Crystal record: AuO2 (Cmcm)

AuO2 was built from CuO2 (Cmcm) by replacing Cu by Au.

We optimised the atoms and lattice with plane-wave PBE+D3(BJ) in VASP, keeping the symmetry.

Computing times, on virtual CPUs of a shared server
Method | k-points | One run
PBE+D3(BJ) (VASP) | 13×13×10 | 3.3 min on 2 CPUs
One run is the wall time to compute the 6-atom cell from scratch, at fixed geometry with those k-points, plus any analysis of its bands, orbitals and charges, which differs between methods.

The cell's proportions changed by 29% as it relaxed. Relaxed with PBE+D3(BJ) (GPAW) in place of PBE+D3(BJ) (VASP), this cell has proportions that differ by 4%, so its geometry is uncertain. The density of states is a broadened average over interpolated bands, and can be 20% or more from the value at the Fermi level itself.

The crystal is orthorhombic (Cmcm). Its primitive cell in extended XYZ format, in Å:
6
Lattice="1.521 -5.364 0 1.521 5.364 0 0 0 5.1183" pbc="T T T"
O 1.521 0.216 1.28
O 1.521 -0.216 3.839
O 1.521 2.77 1.28
O 1.521 -2.77 3.839
Au 1.521 -3.874 1.28
Au 1.521 3.874 3.839

Property | PBE+D3(BJ)
Formation energy (eV/atom) | 0.219
Volume per atom (Å³) | 13.92
Density of states at E_F (states/eV per atom) | 0.77

It has no band gap in PBE+D3(BJ), and the states at the Fermi level are mainly O p and Au d. In GPAW, PBE+D3(BJ) gives a formation energy of 0.366 eV/atom and a volume per atom of 13.64 Å³.

In PBE+D3(BJ) it is unstable against its elements.